Relaxed structures: InGaZnO4

In InGaZnO4, one Ga atom in 4 was replaced by Zr, Hf or Ta. All runs used one cell of 28 atoms, in which the atoms and the lattice relaxed.

Zr substituting for Ga in InGaZnO4 (R3m), 1 in 4, relaxed in r2SCAN:
{"group": "R3m", "cell": {"a": 6.723, "c": 26.089}, "sites": [["Ga", "9b", 0.0026, 0.5013, 0.5681], ["In", "3a", 0, 0, 0.7852], ["In", "9b", 0.0039, 0.5019, 0.7827], ["O", "3a", 0, 0, 0.0752], ["O", "3a", 0, 0, 0.4903], ["O", "3a", 0, 0, 0.6493], ["O", "3a", 0, 0, 0.9031], ["O", "9b", 0.0098, 0.5049, 0.9025], ["O", "9b", 0.167, 0.334, 0.4111], ["O", "9b", 0.1675, 0.3351, 0.8265], ["O", "9b", 0.1677, 0.3353, 0.9775], ["Zn", "3a", 0, 0, 0.9991], ["Zn", "9b", 0.0084, 0.5042, 0.0029], ["Zr", "3a", 0, 0, 0.5694]]}

Zr substituting for Ga in InGaZnO4 (R3m), 1 in 4, relaxed in PBEsol:
{"group": "R3m", "cell": {"a": 6.726, "c": 26.062}, "sites": [["Ga", "9b", 0.168, 0.3359, 0.2652], ["In", "3a", 0, 0, 0.7148], ["In", "9b", 0.1685, 0.337, 0.0507], ["O", "3a", 0, 0, 0.0097], ["O", "3a", 0, 0, 0.4249], ["O", "3a", 0, 0, 0.5965], ["O", "3a", 0, 0, 0.8505], ["O", "9b", 0.0008, 0.5004, 0.4223], ["O", "9b", 0.0019, 0.5009, 0.0069], ["O", "9b", 0.0025, 0.5012, 0.8556], ["O", "9b", 0.1709, 0.3417, 0.9308], ["Zn", "3a", 0, 0, 0.501], ["Zn", "9b", 0.1706, 0.3411, 0.8305], ["Zr", "3a", 0, 0, 0.9305]]}

Zr substituting for Ga in InGaZnO4 (R3m), 1 in 4, relaxed in r2SCAN+rVV10:
{"group": "R3m", "cell": {"a": 6.704, "c": 26.016}, "sites": [["Ga", "9b", 0.168, 0.336, 0.7652], ["In", "3a", 0, 0, 0.2148], ["In", "9b", 0.1686, 0.3372, 0.5507], ["O", "3a", 0, 0, 0.097], ["O", "3a", 0, 0, 0.3505], ["O", "3a", 0, 0, 0.5098], ["O", "3a", 0, 0, 0.9248], ["O", "9b", 0.0008, 0.5004, 0.9223], ["O", "9b", 0.0018, 0.5009, 0.5069], ["O", "9b", 0.0019, 0.5009, 0.3557], ["O", "9b", 0.1718, 0.3436, 0.4308], ["Zn", "3a", 0, 0, 0.0008], ["Zn", "9b", 0.1709, 0.3418, 0.3305], ["Zr", "3a", 0, 0, 0.4305]]}

Hf substituting for Ga in InGaZnO4 (R3m), 1 in 4, relaxed in r2SCAN:
{"group": "R3m", "cell": {"a": 6.717, "c": 26.073}, "sites": [["Ga", "9b", 0.1679, 0.3359, 0.2652], ["Hf", "3a", 0, 0, 0.9307], ["In", "3a", 0, 0, 0.7147], ["In", "9b", 0.1685, 0.337, 0.0506], ["O", "3a", 0, 0, 0.0094], ["O", "3a", 0, 0, 0.4247], ["O", "3a", 0, 0, 0.5969], ["O", "3a", 0, 0, 0.8512], ["O", "9b", 0.0007, 0.5004, 0.4223], ["O", "9b", 0.002, 0.501, 0.0068], ["O", "9b", 0.0021, 0.5011, 0.8558], ["O", "9b", 0.1705, 0.341, 0.9308], ["Zn", "3a", 0, 0, 0.5009], ["Zn", "9b", 0.1706, 0.3412, 0.8305]]}

Hf substituting for Ga in InGaZnO4 (R3m), 1 in 4, relaxed in PBEsol:
{"group": "R3m", "cell": {"a": 6.721, "c": 26.05}, "sites": [["Ga", "9b", 0.0026, 0.5013, 0.0682], ["Hf", "3a", 0, 0, 0.0693], ["In", "3a", 0, 0, 0.2852], ["In", "9b", 0.0036, 0.5018, 0.2827], ["O", "3a", 0, 0, 0.149], ["O", "3a", 0, 0, 0.4034], ["O", "3a", 0, 0, 0.5751], ["O", "3a", 0, 0, 0.9906], ["O", "9b", 0.0067, 0.5034, 0.4025], ["O", "9b", 0.1671, 0.3341, 0.911], ["O", "9b", 0.1677, 0.3354, 0.3264], ["O", "9b", 0.1679, 0.3359, 0.4777], ["Zn", "3a", 0, 0, 0.499], ["Zn", "9b", 0.0074, 0.5037, 0.5027]]}

Hf substituting for Ga in InGaZnO4 (R3m), 1 in 4, relaxed in r2SCAN+rVV10:
{"group": "R3m", "cell": {"a": 6.698, "c": 25.998}, "sites": [["Ga", "9b", 0.168, 0.3359, 0.2652], ["Hf", "3a", 0, 0, 0.9306], ["In", "3a", 0, 0, 0.7147], ["In", "9b", 0.1685, 0.3371, 0.0506], ["O", "3a", 0, 0, 0.0094], ["O", "3a", 0, 0, 0.4248], ["O", "3a", 0, 0, 0.597], ["O", "3a", 0, 0, 0.8511], ["O", "9b", 0.0008, 0.5004, 0.4223], ["O", "9b", 0.002, 0.501, 0.8558], ["O", "9b", 0.0021, 0.5011, 0.0068], ["O", "9b", 0.1707, 0.3414, 0.9308], ["Zn", "3a", 0, 0, 0.5008], ["Zn", "9b", 0.1706, 0.3412, 0.8305]]}

Ta substituting for Ga in InGaZnO4 (R3m), 1 in 4, relaxed in r2SCAN:
{"group": "R3m", "cell": {"a": 6.768, "c": 25.999}, "sites": [["Ga", "9b", 0.1694, 0.3388, 0.2653], ["In", "3a", 0, 0, 0.714], ["In", "9b", 0.1699, 0.3397, 0.0514], ["O", "3a", 0, 0, 0.0066], ["O", "3a", 0, 0, 0.4258], ["O", "3a", 0, 0, 0.5962], ["O", "3a", 0, 0, 0.8537], ["O", "9b", 0.0004, 0.5002, 0.4217], ["O", "9b", 0.0056, 0.5028, 0.0061], ["O", "9b", 0.0062, 0.5031, 0.8566], ["O", "9b", 0.0096, 0.5048, 0.5972], ["Ta", "3a", 0, 0, 0.9312], ["Zn", "3a", 0, 0, 0.502], ["Zn", "9b", 0.1719, 0.3439, 0.83]]}

Ta substituting for Ga in InGaZnO4 (R3m), 1 in 4, relaxed in PBEsol:
{"group": "R3m", "cell": {"a": 6.772, "c": 25.983}, "sites": [["Ga", "9b", 0.0055, 0.5027, 0.5681], ["In", "3a", 0, 0, 0.786], ["In", "9b", 0.0065, 0.5032, 0.7817], ["O", "3a", 0, 0, 0.0739], ["O", "3a", 0, 0, 0.4934], ["O", "3a", 0, 0, 0.6465], ["O", "3a", 0, 0, 0.9044], ["O", "9b", 0.1669, 0.3338, 0.4116], ["O", "9b", 0.1696, 0.3391, 0.8271], ["O", "9b", 0.1701, 0.3402, 0.977], ["O", "9b", 0.1718, 0.3436, 0.2361], ["Ta", "3a", 0, 0, 0.5688], ["Zn", "3a", 0, 0, 0.9978], ["Zn", "9b", 0.0101, 0.5051, 0.0033]]}

Ta substituting for Ga in InGaZnO4 (R3m), 1 in 4, relaxed in r2SCAN+rVV10:
{"group": "R3m", "cell": {"a": 6.744, "c": 25.938}, "sites": [["Ga", "9b", 0.1693, 0.3387, 0.2652], ["In", "3a", 0, 0, 0.7139], ["In", "9b", 0.1698, 0.3396, 0.0514], ["O", "3a", 0, 0, 0.0067], ["O", "3a", 0, 0, 0.4258], ["O", "3a", 0, 0, 0.5964], ["O", "3a", 0, 0, 0.8537], ["O", "9b", 0.0008, 0.5004, 0.4217], ["O", "9b", 0.0058, 0.5029, 0.0061], ["O", "9b", 0.006, 0.503, 0.8565], ["O", "9b", 0.0085, 0.5042, 0.5973], ["Ta", "3a", 0, 0, 0.9311], ["Zn", "3a", 0, 0, 0.5019], ["Zn", "9b", 0.1719, 0.3437, 0.83]]}
